Relaxed structures: NbWGe2Si2

In NbWGe2Si2, every Nb atom was replaced by V, Zr or Hf. Each began in the structure of NbWGe2Si2, and the atoms and the lattice relaxed within its symmetry.

NbWGe2Si2 (P4mm), relaxed in revTPSS (VASP):
{"group": "P4mm", "cell": {"a": 3.272, "c": 8.204}, "sites": [["Ge", "1a", 0, 0, 0.657], ["Ge", "1b", 0.5, 0.5, 0.8364], ["Nb", "1a", 0, 0, 0.0067], ["Si", "1a", 0, 0, 0.3334], ["Si", "1b", 0.5, 0.5, 0.1756], ["W", "1b", 0.5, 0.5, 0.491]]}

NbWGe2Si2 (P4mm), relaxed in MS-PBEl (VASP):
{"group": "P4mm", "cell": {"a": 3.28, "c": 8.217}, "sites": [["Ge", "1a", 0, 0, 0.6566], ["Ge", "1b", 0.5, 0.5, 0.8353], ["Nb", "1a", 0, 0, 0.0073], ["Si", "1a", 0, 0, 0.3344], ["Si", "1b", 0.5, 0.5, 0.1749], ["W", "1b", 0.5, 0.5, 0.4916]]}

VWGe2Si2 (P4mm), relaxed in r2SCAN (our DFT code):
{"group": "P4mm", "cell": {"a": 3.226, "c": 8.001}, "sites": [["Ge", "1a", 0, 0, 0.6625], ["Ge", "1b", 0.5, 0.5, 0.8498], ["Si", "1a", 0, 0, 0.3254], ["Si", "1b", 0.5, 0.5, 0.1659], ["V", "1a", 0, 0, 0.0072], ["W", "1b", 0.5, 0.5, 0.4893]]}

VWGe2Si2 (P4mm), relaxed in PBEsol (our DFT code):
{"group": "P4mm", "cell": {"a": 3.213, "c": 8.001}, "sites": [["Ge", "1a", 0, 0, 0.6634], ["Ge", "1b", 0.5, 0.5, 0.8493], ["Si", "1a", 0, 0, 0.3253], ["Si", "1b", 0.5, 0.5, 0.1654], ["V", "1a", 0, 0, 0.007], ["W", "1b", 0.5, 0.5, 0.4896]]}

VWGe2Si2 (P4mm), relaxed in revTPSS (VASP):
{"group": "P4mm", "cell": {"a": 3.207, "c": 8.01}, "sites": [["Ge", "1a", 0, 0, 0.6631], ["Ge", "1b", 0.5, 0.5, 0.8486], ["Si", "1a", 0, 0, 0.3252], ["Si", "1b", 0.5, 0.5, 0.1662], ["V", "1a", 0, 0, 0.0072], ["W", "1b", 0.5, 0.5, 0.4895]]}

VWGe2Si2 (P4mm), relaxed in MS-PBEl (VASP):
{"group": "P4mm", "cell": {"a": 3.216, "c": 8.027}, "sites": [["Ge", "1a", 0, 0, 0.6627], ["Ge", "1b", 0.5, 0.5, 0.8488], ["Si", "1a", 0, 0, 0.3263], ["Si", "1b", 0.5, 0.5, 0.166], ["V", "1a", 0, 0, 0.0066], ["W", "1b", 0.5, 0.5, 0.4895]]}

ZrWGe2Si2 (P4mm), relaxed in PBEsol (our DFT code):
{"group": "P4mm", "cell": {"a": 3.278, "c": 8.624}, "sites": [["Ge", "1a", 0, 0, 0.6496], ["Ge", "1b", 0.5, 0.5, 0.816], ["Si", "1a", 0, 0, 0.3393], ["Si", "1b", 0.5, 0.5, 0.1953], ["W", "1b", 0.5, 0.5, 0.492], ["Zr", "1a", 0, 0, 0.0077]]}

ZrWGe2Si2 (P4mm), relaxed in revTPSS (VASP):
{"group": "P4mm", "cell": {"a": 3.271, "c": 8.649}, "sites": [["Ge", "1a", 0, 0, 0.6489], ["Ge", "1b", 0.5, 0.5, 0.8146], ["Si", "1a", 0, 0, 0.3394], ["Si", "1b", 0.5, 0.5, 0.197], ["W", "1b", 0.5, 0.5, 0.492], ["Zr", "1a", 0, 0, 0.0081]]}

ZrWGe2Si2 (P4mm), relaxed in MS-PBEl (VASP):
{"group": "P4mm", "cell": {"a": 3.287, "c": 8.675}, "sites": [["Ge", "1a", 0, 0, 0.6496], ["Ge", "1b", 0.5, 0.5, 0.8163], ["Si", "1a", 0, 0, 0.3396], ["Si", "1b", 0.5, 0.5, 0.1958], ["W", "1b", 0.5, 0.5, 0.4912], ["Zr", "1a", 0, 0, 0.0076]]}

HfWGe2Si2 (P4mm), relaxed in PBEsol (our DFT code):
{"group": "P4mm", "cell": {"a": 3.276, "c": 8.533}, "sites": [["Ge", "1a", 0, 0, 0.651], ["Ge", "1b", 0.5, 0.5, 0.8208], ["Hf", "1a", 0, 0, 0.0078], ["Si", "1a", 0, 0, 0.338], ["Si", "1b", 0.5, 0.5, 0.1908], ["W", "1b", 0.5, 0.5, 0.4916]]}

HfWGe2Si2 (P4mm), relaxed in revTPSS (VASP):
{"group": "P4mm", "cell": {"a": 3.266, "c": 8.55}, "sites": [["Ge", "1a", 0, 0, 0.6506], ["Ge", "1b", 0.5, 0.5, 0.8197], ["Hf", "1a", 0, 0, 0.0081], ["Si", "1a", 0, 0, 0.3379], ["Si", "1b", 0.5, 0.5, 0.1921], ["W", "1b", 0.5, 0.5, 0.4916]]}

HfWGe2Si2 (P4mm), relaxed in MS-PBEl (VASP):
{"group": "P4mm", "cell": {"a": 3.277, "c": 8.6}, "sites": [["Ge", "1a", 0, 0, 0.6502], ["Ge", "1b", 0.5, 0.5, 0.8187], ["Hf", "1a", 0, 0, 0.0084], ["Si", "1a", 0, 0, 0.339], ["Si", "1b", 0.5, 0.5, 0.1923], ["W", "1b", 0.5, 0.5, 0.4913]]}

HfWGe2Si2 (P4mm), held on the lattice of NbWGe2Si2, relaxed in r2SCAN (our DFT code):
{"group": "P4mm", "cell": {"a": 3.292, "c": 8.197}, "sites": [["Ge", "1a", 0, 0, 0.6541], ["Ge", "1b", 0.5, 0.5, 0.824], ["Hf", "1a", 0, 0, 0.0055], ["Si", "1a", 0, 0, 0.3369], ["Si", "1b", 0.5, 0.5, 0.1864], ["W", "1b", 0.5, 0.5, 0.4931]]}

HfWGe2Si2 (P4mm), held on the lattice of NbWGe2Si2, relaxed in PBEsol (our DFT code):
{"group": "P4mm", "cell": {"a": 3.275, "c": 8.188}, "sites": [["Ge", "1a", 0, 0, 0.6551], ["Ge", "1b", 0.5, 0.5, 0.8248], ["Hf", "1a", 0, 0, 0.0053], ["Si", "1a", 0, 0, 0.3365], ["Si", "1b", 0.5, 0.5, 0.1852], ["W", "1b", 0.5, 0.5, 0.4932]]}

HfWGe2Si2 (P4mm), held on the lattice of NbWGe2Si2, relaxed in revTPSS (VASP):
{"group": "P4mm", "cell": {"a": 3.272, "c": 8.205}, "sites": [["Ge", "1a", 0, 0, 0.6548], ["Ge", "1b", 0.5, 0.5, 0.8239], ["Hf", "1a", 0, 0, 0.0056], ["Si", "1a", 0, 0, 0.3363], ["Si", "1b", 0.5, 0.5, 0.1863], ["W", "1b", 0.5, 0.5, 0.4931]]}

HfWGe2Si2 (P4mm), held on the lattice of NbWGe2Si2, relaxed in MS-PBEl (VASP):
{"group": "P4mm", "cell": {"a": 3.28, "c": 8.218}, "sites": [["Ge", "1a", 0, 0, 0.6554], ["Ge", "1b", 0.5, 0.5, 0.8231], ["Hf", "1a", 0, 0, 0.0055], ["Si", "1a", 0, 0, 0.3371], ["Si", "1b", 0.5, 0.5, 0.1858], ["W", "1b", 0.5, 0.5, 0.4931]]}
